Relaxed structures: Sn2PtS5Se

The amount of Sb in Sn2PtS5Se was varied, by putting it in place of one Sn atom (next to 3 S and 3 Se) in cells of 36 and 18 atoms. In each cell the atoms and the lattice relaxed.

Sb substituting for Sn (next to 3 S and 3 Se) in Sn2PtS5Se (P3m1), 12.5% Sb, relaxed in rev-vdW-DF2 (VASP):
{"group": "P3m1", "cell": {"a": 7.353, "c": 16.926}, "sites": [["Pt", "1a", 0, 0, 0.328], ["Pt", "3d", 0.5, 0.0001, 0.3278], ["S", "1b", "1/3", "2/3", 0.1005], ["S", "1b", "1/3", "2/3", 0.3971], ["S", "1b", "1/3", "2/3", 0.7511], ["S", "1c", "2/3", "1/3", 0.2586], ["S", "1c", "2/3", "1/3", 0.9249], ["S", "3d", 0.1666, 0.3332, 0.2586], ["S", "3d", 0.1667, 0.3335, 0.9245], ["S", "3d", 0.333, 0.1665, 0.1005], ["S", "3d", 0.3334, 0.1667, 0.3975], ["S", "3d", 0.3401, 0.17, 0.7524], ["Sb", "1a", 0, 0, 0.6602], ["Se", "1c", "2/3", "1/3", 0.5654], ["Se", "3d", 0.1707, 0.3413, 0.5632], ["Sn", "1a", 0, 0, 0.0123], ["Sn", "3d", 0.5, 0.0001, 0.0126], ["Sn", "3d", 0.5005, 0.001, 0.6634]]}

Sb substituting for Sn (next to 3 S and 3 Se) in Sn2PtS5Se (P3m1), 25% Sb, relaxed in rev-vdW-DF2 (VASP):
18
Lattice="1.8373 -3.1824 0 -3.6747 0 0 0 0 -33.7926" pbc="T T T"
S -1.837 -1.061 -32.474
S 0 -2.122 -29.58
Sn 0 0 -28.084
Se -1.837 -1.061 -26.431
S 0 -2.122 -23.64
Pt 0 0 -22.464
S -1.837 -1.061 -21.291
S 0 -2.122 -18.627
Sn 0 0 -17.135
S -1.837 -1.061 -15.643
S 0 -2.122 -12.825
Sb 0 0 -11.232
Se -1.837 -1.061 -9.478
S 0 -2.122 -6.68
Pt 0 0 -5.5
S -1.837 -1.061 -4.328
S 0 -2.122 -1.659
Sn 0 0 -0.167
